Crystal record: PtPd3Te4Se4 (Cm)

This crystal was modelled from PtPd3Te8 (C2/m) by replacing 50% of the Te by Se in an ordered pattern.

VASP relaxed the cell in r2SCAN+D3(BJ), with PBE PAW potentials (Se, Pd, Te, Pt), a 450 eV cutoff, Gaussian smearing of 0.1 eV. That geometry also served for the hybrid HSE06+D3(BJ) (VASP). A copy was also relaxed with rev-vdW-DF2 (Quantum ESPRESSO).

Computing times, on virtual CPUs of a shared Intel Xeon server
Method | k-points | One run
r2SCAN+D3(BJ) (VASP) | 6×6×5 | not given
r2SCAN+D3(BJ) (GPAW) | 6×6×5 | 14 min on 8 CPUs
rev-vdW-DF2 (Quantum ESPRESSO) | 6×6×5 | not given
LAK (VASP) | 6×6×5 | not given
OFR2 (VASP) | 6×6×5 | not given
HSE06+D3(BJ) (VASP) | 6×6×6 | not given
One run is the wall time to compute the 12-atom cell from scratch, at fixed geometry with those k-points, plus any analysis of its bands, orbitals and charges, which differs between methods. HSE06+D3(BJ) (VASP) takes its exact exchange from every second k-point along each axis.

HSE06+D3(BJ) tends to make a metal's bands too wide and its moments too large, so a GGA is often nearer to measurement. The density of states is a broadened average over interpolated bands, and can be 20% or more from the value at the Fermi level itself.

Method | Formation energy (eV/atom) | Volume per atom (Å³) | Density of states within 0.4 eV of E_F (states/eV per atom)
r2SCAN+D3(BJ) | −0.364 | 21.97 | 0.40
HSE06+D3(BJ) | n/a | n/a | 0.32
rev-vdW-DF2 | −0.307 | 22.36 | 0.44

It has no band gap in r2SCAN+D3(BJ). It has none in HSE06+D3(BJ) either.

The crystal is monoclinic (Cm). Its primitive cell in fractional coordinates:
a, b, c = 6.332, 6.332, 8.359 Å; α, β, γ = 117.48°, 117.48°, 76.08°
Pd 0.9954 0.9954 0.0004
Pd 0.9947 0.4949 0.4996
Pd 0.4949 0.9947 0.4996
Se 0.0357 0.0357 0.3364
Se 0.5385 0.5385 0.3331
Se 0.0397 0.535 0.8403
Se 0.535 0.0397 0.8403
Te 0.9678 0.9678 0.6635
Te 0.4654 0.4654 0.6638
Te 0.9676 0.4683 0.1615
Te 0.4683 0.9676 0.1615
Pt 0.497 0.497 0.0001